Hexagonal AlGa3B4N4As4 from first principles

This crystal was modelled from AlBNAs (P-6m2; itself made from BN by substitution) by replacing 75% of the Al by Ga in an ordered pattern.

VASP relaxed the cell in PBE+D3(BJ), with PBE PAW potentials (B, N, Al, Ga_d, As), a 520 eV cutoff, Gaussian smearing of 0.02 eV. That geometry also served for mBJ (VASP). A copy was also relaxed with the machine-learned potential MACE-MPA-0+D3(BJ).

Computing times, on virtual CPUs of a shared server
Method | k-points | One run
PBE+D3(BJ) (VASP) | 4×5×5 | 5.2 min on 1 CPU
mBJ (VASP) | 4×5×5 | 4.4 min on 2 CPUs
MACE-MPA-0+D3(BJ) | n/a | under 1 s on 1 CPU
One run is the wall time to compute the 16-atom cell from scratch, at fixed geometry with those k-points, plus any analysis of its bands, orbitals and charges, which differs between methods.

A machine-learned potential finds that this structure, once disturbed, distorts and gains at least 5 meV per atom.

The crystal is hexagonal, P-6m2 (No. 187), with a = 6.564 Å, c = 6.670 Å. Its sites are B 3k (1/3, 0.1667, 1/2), 1d (1/3, 2/3, 1/2); N 3j (0.1700, 0.3400, 0), 1e (2/3, 1/3, 0); Ga 3j (0.3318, 0.1659, 0); Al 1c (1/3, 2/3, 0); As 1b (0, 0, 1/2), 3k (0.5000, 0.0000, 1/2).

Property | Method and value
Band gap (eV) | PBE+D3(BJ) gives 0.00, mBJ gives 0.35
Formation energy (eV/atom) | PBE+D3(BJ) gives 0.085, MACE-MPA-0+D3(BJ) gives 0.053
Volume per atom (Å³) | PBE+D3(BJ) gives 15.56, MACE-MPA-0+D3(BJ) gives 14.51
Harmonic-mean electron mass (m_e) | mBJ gives 0.127
Harmonic-mean hole mass (m_e) | mBJ gives 0.22

It has no band gap in PBE+D3(BJ).

At 0 K, MACE-MPA-0+D3(BJ) finds it unstable, with imaginary vibration at the zone centre (down to 195i cm⁻¹). In PBE+D3(BJ) it is unstable against its elements.